Relaxed structures: LaGaGe

In LaGaGe, one Ga atom in 8 was replaced by Cu or Sn. All runs used one cell of 24 atoms, in which the atoms and the lattice relaxed.

LaGaGe (P3m1), relaxed in PBEsol (GPAW):
{"group": "P3m1", "cell": {"a": 4.233, "c": 4.463}, "sites": [["Ga", "1b", "1/3", "2/3", 0.5813], ["Ge", "1c", "2/3", "1/3", 0.4335], ["La", "1a", 0, 0, 0.0011]]}

Cu substituting for Ga in LaGaGe (P3m1), 1 in 8, relaxed in r2SCAN (VASP):
{"group": "P3m1", "cell": {"a": 8.458, "c": 9.068}, "sites": [["Cu", "1a", 0, 0, 0.2522], ["Ga", "1a", 0, 0, 0.7843], ["Ga", "3d", 0.0037, 0.5019, 0.286], ["Ga", "3d", 0.5, 0.0001, 0.7916], ["Ge", "1c", "2/3", "1/3", 0.2188], ["Ge", "1c", "2/3", "1/3", 0.7151], ["Ge", "3d", 0.1621, 0.3241, 0.2322], ["Ge", "3d", 0.1669, 0.3338, 0.7202], ["La", "1b", "1/3", "2/3", 0.0088], ["La", "1b", "1/3", "2/3", 0.5012], ["La", "3d", 0.3314, 0.1657, 0.0011], ["La", "3d", 0.3321, 0.166, 0.4966]]}

Cu substituting for Ga in LaGaGe (P3m1), 1 in 8, relaxed in PBEsol (GPAW):
{"group": "P3m1", "cell": {"a": 8.465, "c": 8.802}, "sites": [["Cu", "1a", 0, 0, 0.2505], ["Ga", "1a", 0, 0, 0.785], ["Ga", "3d", 0.0037, 0.5018, 0.2855], ["Ga", "3d", 0.5001, 0.0002, 0.7912], ["Ge", "1c", "2/3", "1/3", 0.2199], ["Ge", "1c", "2/3", "1/3", 0.7156], ["Ge", "3d", 0.1618, 0.3236, 0.2321], ["Ge", "3d", 0.1669, 0.3338, 0.7206], ["La", "1b", "1/3", "2/3", 0.0077], ["La", "1b", "1/3", "2/3", 0.5016], ["La", "3d", 0.331, 0.1655, 0.4971], ["La", "3d", 0.3319, 0.1659, 0.0013]]}
